Relaxed structures: Hg3Zn2Te5

Films of Hg3Zn2Te5 with (100) faces were cut to different thicknesses. Each has the bulk's composition, and bare surfaces. Indices refer to the conventional cell of the ordered crystal (Imm2). On the cubic axes of the simpler crystal in which Zn and Hg aren't told apart, (100) is of the type {110}. The in-plane lattice was held at the bulk's, and all atoms relaxed.

Hg3Zn2Te5 (Imm2), relaxed in HSE06:
{"group": "Imm2", "cell": {"a": 4.516, "b": 22.57, "c": 6.405}, "sites": [["Hg", "2a", 0, 0, 0.0017], ["Hg", "4d", 0, 0.1992, 0.0009], ["Te", "2b", 0, 0.5, 0.234], ["Te", "4d", 0, 0.0998, 0.2708], ["Te", "4d", 0, 0.3053, 0.2363], ["Zn", "4d", 0, 0.4022, 0.9991]]}

The (100) surface of Hg3Zn2Te5 (Imm2), 4.5 Å film, relaxed in HSE06:
20
Lattice="6.4062 0 0 0 22.5648 0 0 0 15.2335" pbc="T T F"
Te 4.7 8.971 6.126
Te 4.7 13.594 6.126
Te 4.503 4.334 6.287
Te 4.503 18.231 6.287
Te 4.486 0 6.483
Hg 3.469 11.282 7.077
Hg 3.418 6.737 7.199
Hg 3.418 15.827 7.199
Zn 3.426 2.219 7.398
Zn 3.426 20.346 7.398
Zn 0.223 9.064 7.835
Zn 0.223 13.501 7.835
Hg 0.215 4.545 8.034
Hg 0.215 18.02 8.034
Hg 0.266 0 8.156
Te 1.283 11.282 8.749
Te 1.3 6.949 8.946
Te 1.3 15.616 8.946
Te 1.497 2.311 9.107
Te 1.497 20.253 9.107

The (100) surface of Hg3Zn2Te5 (Imm2), 4.5 Å film, relaxed in PBEsol:
20
Lattice="6.3503 0 0 0 22.328 0 0 0 15.2335" pbc="T T F"
Te 4.664 8.871 6.124
Te 4.664 13.457 6.124
Te 4.459 4.268 6.285
Te 4.459 18.06 6.285
Te 4.441 0 6.486
Hg 3.443 11.164 7.085
Hg 3.39 6.654 7.209
Hg 3.39 15.674 7.209
Zn 3.396 2.188 7.412
Zn 3.396 20.14 7.412
Zn 0.22 8.976 7.821
Zn 0.22 13.352 7.821
Hg 0.215 4.51 8.024
Hg 0.215 17.818 8.024
Hg 0.27 0 8.149
Te 1.264 11.164 8.748
Te 1.283 6.896 8.948
Te 1.283 15.432 8.948
Te 1.49 2.294 9.109
Te 1.49 20.034 9.109

The (100) surface of Hg3Zn2Te5 (Imm2), 4.5 Å film, relaxed in r2SCAN:
20
Lattice="6.4077 0 0 0 22.5349 0 0 0 15.2335" pbc="T T F"
Te 4.714 8.953 6.13
Te 4.714 13.582 6.13
Te 4.491 4.308 6.279
Te 4.491 18.227 6.279
Te 4.473 0 6.485
Hg 3.478 11.267 7.089
Hg 3.42 6.716 7.215
Hg 3.42 15.818 7.215
Zn 3.429 2.209 7.404
Zn 3.429 20.326 7.404
Zn 0.225 9.059 7.829
Zn 0.225 13.476 7.829
Hg 0.217 4.551 8.018
Hg 0.217 17.984 8.018
Hg 0.275 0 8.144
Te 1.269 11.267 8.748
Te 1.287 6.96 8.954
Te 1.287 15.575 8.954
Te 1.51 2.315 9.103
Te 1.51 20.22 9.103

The (100) surface of Hg3Zn2Te5 (Imm2), 6.7 Å film, relaxed in HSE06:
30
Lattice="6.4062 0 0 0 22.5648 0 0 0 17.4628" pbc="T T F"
Te 4.73 4.322 6.239
Te 4.73 18.243 6.239
Te 4.703 0 6.281
Te 4.907 8.986 6.38
Te 4.907 13.578 6.38
Hg 3.464 6.687 6.936
Hg 3.464 15.878 6.936
Zn 3.458 2.175 6.979
Hg 3.481 11.282 6.981
Zn 3.458 20.39 6.979
Hg 6.129 0 8.731
Te 1.53 2.247 8.731
Hg 6.056 4.464 8.731
Te 1.317 6.815 8.731
Zn 6.167 9.031 8.731
Te 1.288 11.282 8.731
Zn 6.167 13.534 8.731
Te 1.317 15.75 8.731
Hg 6.056 18.101 8.731
Te 1.53 20.318 8.731
Zn 3.458 2.175 10.483
Hg 3.464 6.687 10.526
Hg 3.481 11.282 10.481
Hg 3.464 15.878 10.526
Zn 3.458 20.39 10.483
Te 4.907 8.986 11.082
Te 4.907 13.578 11.082
Te 4.703 0 11.181
Te 4.73 4.322 11.223
Te 4.73 18.243 11.223

The (100) surface of Hg3Zn2Te5 (Imm2), 6.7 Å film, relaxed in PBEsol:
30
Lattice="6.3503 0 0 0 22.328 0 0 0 17.4628" pbc="T T F"
Te 4.689 4.257 6.245
Te 4.689 18.071 6.245
Te 4.661 0 6.292
Te 4.883 8.885 6.402
Te 4.883 13.443 6.402
Zn 3.439 2.144 7.028
Hg 3.443 6.603 6.987
Hg 3.464 11.164 7.032
Hg 3.443 15.725 6.987
Zn 3.439 20.184 7.028
Hg 6.065 0 8.73
Te 1.505 2.228 8.73
Hg 5.981 4.417 8.731
Te 1.278 6.752 8.732
Zn 6.099 8.944 8.732
Te 1.253 11.164 8.732
Zn 6.099 13.384 8.732
Te 1.278 15.576 8.732
Hg 5.981 17.911 8.731
Te 1.505 20.1 8.73
Zn 3.439 2.144 10.433
Hg 3.464 11.164 10.431
Zn 3.439 20.184 10.433
Hg 3.443 6.603 10.476
Hg 3.443 15.725 10.476
Te 4.883 8.885 11.061
Te 4.883 13.443 11.061
Te 4.661 0 11.168
Te 4.689 4.256 11.217
Te 4.689 18.072 11.217

The (100) surface of Hg3Zn2Te5 (Imm2), 6.7 Å film, relaxed in r2SCAN:
30
Lattice="6.4077 0 0 0 22.5349 0 0 0 17.4628" pbc="T T F"
Te 4.725 4.291 6.223
Te 4.725 18.244 6.223
Te 4.703 0 6.278
Te 4.918 8.967 6.392
Te 4.918 13.568 6.392
Zn 3.477 2.159 7.006
Hg 3.472 6.661 6.964
Hg 3.489 11.267 7.012
Hg 3.472 15.874 6.964
Zn 3.477 20.376 7.006
Hg 6.14 0 8.731
Te 1.546 2.253 8.731
Hg 6.016 4.455 8.731
Te 1.294 6.81 8.731
Zn 6.161 9.02 8.731
Te 1.262 11.267 8.731
Zn 6.161 13.515 8.731
Te 1.294 15.725 8.731
Hg 6.016 18.08 8.731
Te 1.546 20.282 8.731
Zn 3.477 2.159 10.456
Hg 3.472 6.661 10.498
Hg 3.489 11.267 10.451
Hg 3.472 15.874 10.498
Zn 3.477 20.376 10.456
Te 4.918 8.967 11.071
Te 4.918 13.568 11.071
Te 4.703 0 11.184
Te 4.725 4.291 11.239
Te 4.725 18.244 11.239

The (100) surface of Hg3Zn2Te5 (Imm2), 8.9 Å film, relaxed in HSE06:
40
Lattice="6.4062 0 0 0 22.5648 0 0 0 19.692" pbc="T T F"
Te 4.668 4.305 6.198
Te 4.911 8.982 6.23
Te 4.911 13.583 6.23
Te 4.668 18.26 6.198
Te 4.651 0 6.342
Hg 3.517 6.71 6.994
Hg 3.545 11.282 6.972
Hg 3.517 15.855 6.994
Zn 3.489 2.187 7.167
Zn 3.489 20.378 7.167
Hg 6.272 4.515 8.469
Zn 6.286 9.05 8.47
Zn 6.286 13.515 8.47
Hg 6.272 18.05 8.469
Hg 6.281 0 8.612
Te 1.369 11.282 8.69
Te 1.407 6.867 8.787
Te 1.407 15.698 8.787
Te 1.584 2.264 8.935
Te 1.584 20.301 8.935
Te 4.787 9.018 10.757
Te 4.787 13.547 10.757
Te 4.611 4.415 10.905
Te 4.611 18.15 10.905
Te 4.572 0 11.001
Hg 3.077 11.282 11.079
Zn 3.083 2.232 11.221
Hg 3.069 6.768 11.222
Hg 3.069 15.797 11.222
Zn 3.083 20.333 11.221
Zn 0.286 9.095 12.524
Zn 0.286 13.47 12.524
Hg 0.342 0 12.72
Hg 0.314 4.572 12.697
Hg 0.314 17.993 12.697
Te 1.448 11.282 13.349
Te 1.708 2.3 13.461
Te 1.465 6.978 13.493
Te 1.465 15.587 13.493
Te 1.708 20.264 13.461

The (100) surface of Hg3Zn2Te5 (Imm2), 8.9 Å film, relaxed in PBEsol:
40
Lattice="6.3503 0 0 0 22.328 0 0 0 19.692" pbc="T T F"
Te 4.633 4.236 6.221
Te 4.633 18.092 6.221
Te 4.883 8.882 6.262
Te 4.883 13.446 6.262
Te 4.614 0 6.374
Hg 3.502 6.621 7.045
Hg 3.526 11.164 7.024
Hg 3.502 15.707 7.045
Zn 3.474 2.156 7.223
Zn 3.474 20.172 7.223
Hg 6.193 4.465 8.508
Zn 6.219 8.963 8.488
Zn 6.219 13.365 8.488
Hg 6.193 17.863 8.508
Hg 6.224 0 8.646
Te 1.34 11.164 8.705
Te 1.378 6.807 8.797
Te 1.378 15.521 8.797
Te 1.574 2.246 8.958
Te 1.574 20.082 8.958
Te 4.749 8.918 10.733
Te 4.749 13.41 10.733
Te 4.553 4.357 10.895
Te 4.553 17.971 10.895
Te 4.515 0 10.986
Hg 3.049 11.164 11.045
Zn 3.044 2.201 11.203
Hg 3.018 6.699 11.183
Hg 3.018 15.629 11.183
Zn 3.044 20.127 11.203
Zn 0.299 9.008 12.468
Zn 0.299 13.32 12.468
Hg 0.327 4.543 12.646
Hg 0.327 17.785 12.646
Hg 0.35 0 12.667
Te 1.439 11.164 13.318
Te 1.708 2.282 13.43
Te 1.708 20.046 13.43
Te 1.458 6.928 13.47
Te 1.458 15.4 13.47

The (100) surface of Hg3Zn2Te5 (Imm2), 8.9 Å film, relaxed in r2SCAN:
40
Lattice="6.4077 0 0 0 22.5349 0 0 0 19.692" pbc="T T F"
Te 4.652 4.272 6.189
Te 4.931 8.963 6.241
Te 4.931 13.571 6.241
Te 4.652 18.263 6.189
Te 4.633 0 6.348
Hg 3.533 6.689 7.026
Hg 3.563 11.267 7
Hg 3.533 15.846 7.026
Zn 3.496 2.175 7.198
Zn 3.496 20.36 7.198
Hg 6.268 4.519 8.454
Zn 6.285 9.043 8.475
Zn 6.285 13.492 8.475
Hg 6.268 18.016 8.454
Hg 6.278 0 8.619
Te 1.353 11.267 8.687
Te 1.397 6.874 8.796
Te 1.397 15.661 8.796
Te 1.592 2.266 8.946
Te 1.592 20.269 8.946
Te 4.796 9.002 10.746
Te 4.796 13.533 10.746
Te 4.601 4.394 10.895
Te 4.601 18.141 10.895
Te 4.557 0 11.004
Hg 3.074 11.267 11.072
Zn 3.081 2.224 11.217
Hg 3.064 6.749 11.237
Hg 3.064 15.786 11.237
Zn 3.081 20.311 11.217
Zn 0.292 9.092 12.493
Zn 0.292 13.443 12.493
Hg 0.359 0 12.691
Hg 0.329 4.578 12.665
Hg 0.329 17.957 12.665
Te 1.429 11.267 13.343
Te 1.727 2.304 13.451
Te 1.448 6.995 13.502
Te 1.448 15.54 13.502
Te 1.727 20.231 13.451
